Relaxed structures: Ba2Zn4Ga3Si

One point defect at a time was put into Ba2Zn4Ga3Si: Zn vacancy (site 3 of 3); Ga vacancy (4-fold site); Ga vacancy (5-fold site). The perfect cell has 30 atoms. Its lattice was held, and the atoms relaxed.

Ba2Zn4Ga3Si (P-4m2), relaxed in r2SCAN:
{"group": "P-4m2", "cell": {"a": 4.455, "c": 10.903}, "sites": [["Ba", "2g", 0, 0.5, 0.7479], ["Ga", "1c", 0.5, 0.5, 0.5], ["Ga", "2g", 0, 0.5, 0.1267], ["Si", "1d", 0, 0, 0.5], ["Zn", "1a", 0, 0, 0], ["Zn", "1b", 0.5, 0.5, 0], ["Zn", "2g", 0, 0.5, 0.3734]]}

Ba2Zn4Ga3Si (P-4m2), relaxed in PBEsol:
{"group": "P-4m2", "cell": {"a": 4.405, "c": 10.764}, "sites": [["Ba", "2g", 0, 0.5, 0.7473], ["Ga", "1c", 0.5, 0.5, 0.5], ["Ga", "2g", 0, 0.5, 0.1283], ["Si", "1d", 0, 0, 0.5], ["Zn", "1a", 0, 0, 0], ["Zn", "1b", 0.5, 0.5, 0], ["Zn", "2g", 0, 0.5, 0.3722]]}

A neutral Zn vacancy (site 3 of 3) in Ba2Zn4Ga3Si (P-4m2), 30-atom cell, relaxed in r2SCAN:
29
Lattice="4.4548 4.4548 0 -4.4548 8.9096 0 0 0 10.9026" pbc="T T T"
Zn -0.021 4.687 0.016
Zn 2.021 6.705 0.022
Zn -2.021 11.115 0.022
Zn 0.021 13.132 0.016
Ga 2.227 4.455 1.335
Ga -2.231 4.461 1.37
Ga -2.224 8.903 1.37
Ba 0 2.227 2.602
Ba -0.009 6.715 2.826
Ba 0.009 11.104 2.826
Zn 2.227 4.455 4.111
Zn -2.24 8.939 4.104
Zn 2.24 8.88 4.104
Si -0.007 0.129 5.386
Si 0.007 4.326 5.386
Si 0 8.91 5.392
Ga -2.227 6.682 5.455
Ga 1.638 2.239 5.658
Ga 2.817 6.671 5.658
Zn 0.186 6.67 6.662
Zn -0.186 11.149 6.662
Ba -2.182 4.464 8.096
Ba -2.273 8.9 8.096
Ba 2.227 4.455 8.198
Ga -0.026 6.737 9.379
Ga 0.026 11.082 9.379
Ga 0 2.227 9.978
Zn 0 8.91 10.847
Zn -2.227 6.682 10.856

A neutral Zn vacancy (site 3 of 3) in Ba2Zn4Ga3Si (P-4m2), 30-atom cell, relaxed in PBEsol:
29
Lattice="4.4051 4.4051 0 -4.4051 8.8103 0 0 0 10.7644" pbc="T T T"
Zn -0.034 4.637 0.016
Zn 1.995 6.647 0.02
Zn -1.995 10.974 0.02
Zn 0.034 12.983 0.016
Ga 2.203 4.405 1.321
Ga -2.208 4.419 1.385
Ga -2.197 8.796 1.385
Ba 0 2.203 2.572
Ba -0.008 6.645 2.802
Ba 0.008 10.976 2.802
Zn -2.181 4.365 4.046
Zn 2.203 4.405 4.009
Zn -2.224 8.851 4.046
Si -0.026 0.104 5.323
Si 0.026 4.302 5.323
Si 0 8.81 5.339
Ga -2.203 6.608 5.389
Ga 1.67 2.231 5.577
Ga 2.735 6.58 5.577
Zn 0.183 6.59 6.592
Zn -0.183 11.03 6.592
Ba -2.146 4.407 7.984
Ba -2.26 8.809 7.984
Ba 2.203 4.405 8.112
Ga -0.037 6.672 9.233
Ga 0.037 10.949 9.233
Ga 0 2.203 9.821
Zn -2.203 6.608 10.724
Zn 0 8.81 10.72

A neutral Ga vacancy (4-fold site) in Ba2Zn4Ga3Si (P-4m2), 30-atom cell, relaxed in r2SCAN:
{"group": "C222", "cell": {"a": 6.3, "b": 18.9, "c": 10.903}, "sites": [["Ba", "4k", 0.25, 0.25, 0.7599], ["Ba", "8l", 0.2452, 0.4188, 0.262], ["Ga", "4h", 0, 0.1816, 0.5], ["Ga", "4k", 0.25, 0.25, 0.117], ["Ga", "8l", 0.2481, 0.0818, 0.8676], ["Si", "2d", 0, 0, 0.5], ["Si", "4h", 0, 0.3292, 0.5], ["Zn", "2a", 0, 0, 0], ["Zn", "2b", 0, 0.5, 0], ["Zn", "4g", 0, 0.1601, 0], ["Zn", "4g", 0, 0.3403, 0], ["Zn", "4k", 0.25, 0.25, 0.3598], ["Zn", "8l", 0.2309, 0.0897, 0.6148]]}

A neutral Ga vacancy (4-fold site) in Ba2Zn4Ga3Si (P-4m2), 30-atom cell, relaxed in PBEsol:
{"group": "C222", "cell": {"a": 6.23, "b": 18.689, "c": 10.764}, "sites": [["Ba", "4k", 0.25, 0.25, 0.7596], ["Ba", "8l", 0.246, 0.4186, 0.2627], ["Ga", "4h", 0, 0.1799, 0.5], ["Ga", "4k", 0.25, 0.25, 0.1168], ["Ga", "8l", 0.2486, 0.0814, 0.8651], ["Si", "2d", 0, 0, 0.5], ["Si", "4h", 0, 0.3292, 0.5], ["Zn", "2a", 0, 0, 0], ["Zn", "2b", 0, 0.5, 0], ["Zn", "4g", 0, 0.1594, 0], ["Zn", "4g", 0, 0.341, 0], ["Zn", "4k", 0.25, 0.25, 0.359], ["Zn", "8l", 0.2352, 0.0888, 0.6161]]}

A neutral Ga vacancy (5-fold site) in Ba2Zn4Ga3Si (P-4m2), 30-atom cell, relaxed in r2SCAN:
29
Lattice="4.4548 4.4548 0 -4.4548 8.9096 0 0 0 10.9026" pbc="T T T"
Zn -0.037 4.739 0.133
Zn 1.951 6.726 0.13
Zn -1.951 11.094 0.13
Zn 0.037 13.08 0.133
Ga 2.227 4.455 1.311
Ga -2.227 4.461 1.376
Ga -2.227 8.904 1.376
Ba 0 2.227 2.649
Ba -0.057 6.76 2.829
Ba 0.057 11.059 2.829
Zn 2.227 4.455 3.939
Zn -2.164 4.404 4.136
Zn -2.291 8.96 4.136
Ga 2.301 2.349 5.44
Si 4.347 4.387 5.42
Si 0.108 4.523 5.42
Ga 2.154 6.56 5.44
Ga -2.227 6.682 5.467
Si 0 8.91 5.488
Zn 0 2.227 6.52
Zn -0.028 6.716 6.843
Zn 0.028 11.103 6.843
Ba -2.147 4.387 8.138
Ba -2.308 8.978 8.138
Ba 2.227 4.455 8.284
Ga -0.089 6.768 9.421
Ga 0.089 11.051 9.421
Zn -2.227 6.682 10.883
Zn 0 8.91 10.875

A neutral Ga vacancy (5-fold site) in Ba2Zn4Ga3Si (P-4m2), 30-atom cell, relaxed in PBEsol:
29
Lattice="4.4051 4.4051 0 -4.4051 8.8103 0 0 0 10.7644" pbc="T T T"
Zn -0.047 4.587 0.103
Zn 2.032 6.661 0.101
Zn -2.032 10.96 0.101
Zn 0.047 13.034 0.103
Ga 2.203 4.405 1.3
Ga -2.187 8.787 1.399
Ga 2.187 8.833 1.399
Ba 0 2.203 2.639
Ba -0.038 6.662 2.77
Ba 0.038 10.958 2.77
Zn 2.203 4.405 3.894
Zn -2.157 4.367 4.058
Zn -2.249 8.849 4.058
Ga 2.259 2.297 5.37
Si 4.319 4.351 5.35
Si 0.086 4.459 5.35
Ga 2.146 6.513 5.37
Ga -2.203 6.608 5.392
Si 0 8.81 5.405
Zn 0 2.203 6.501
Zn -0.02 6.633 6.763
Zn 0.02 10.987 6.763
Ba -2.131 4.345 8.031
Ba -2.274 8.87 8.031
Ba 2.203 4.405 8.165
Ga -0.067 6.67 9.32
Ga 0.067 10.95 9.32
Zn 0 8.81 10.748
Zn -2.203 6.608 10.758
